Crystal record: HfNb4WN6 (P3m1)

HfNb4WN6 was modelled from TaNb4WN6 (P3m1; itself made from NbN by substitution) by replacing Ta by Hf.

VASP relaxed the cell in PBEsol, with PBE PAW potentials (N, Nb_sv, Hf_pv, W_sv), a 520 eV cutoff, Gaussian smearing of 0.1 eV. A copy was also relaxed with the machine-learned potential SevenNet-0.

Computing times, on virtual CPUs of a shared server
Method | k-points | One run
PBEsol (VASP) | 12×12×2 | 3.3 min on 2 CPUs
TPSS (VASP) | 12×12×2 | 6.8 min on 8 CPUs
SevenNet-0 | n/a | under 1 s on 1 CPU
One run is the wall time to compute the 12-atom cell from scratch, at fixed geometry with those k-points, plus any analysis of its bands, orbitals and charges, which differs between methods.

The density of states is a broadened average over interpolated bands, and can be 20% or more from the value at the Fermi level itself.

The crystal is trigonal (P3m1). Its primitive cell in fractional coordinates:
a, b, c = 2.939, 2.939, 17.142 Å; α, β, γ = 90°, 90°, 120°
N 0.6667 0.3333 0.9947
N 0.6667 0.3333 0.1611
N 0.6667 0.3333 0.3371
N 0.6667 0.3333 0.5023
N 0.6667 0.3333 0.6688
N 0.6667 0.3333 0.8361
Nb 0 0 0.0809
Nb 0 0 0.418
Nb 0 0 0.5845
Nb 0 0 0.7509
Hf 0 0 0.2497
W 0 0 0.9157

Method | Formation energy (eV/atom) | Volume per atom (Å³) | Bulk modulus (GPa) | Density of states within 0.4 eV of E_F (states/eV per atom)
PBEsol | −1.250 | 10.68 | n/a | 0.23
SevenNet-0 | −0.910 | 11.16 | 283 | n/a

It has no band gap in PBEsol, and the states at the Fermi level are mainly Nb d, Hf d and W d.

At 0 K, SevenNet-0 finds no imaginary vibration in a supercell of 48 atoms.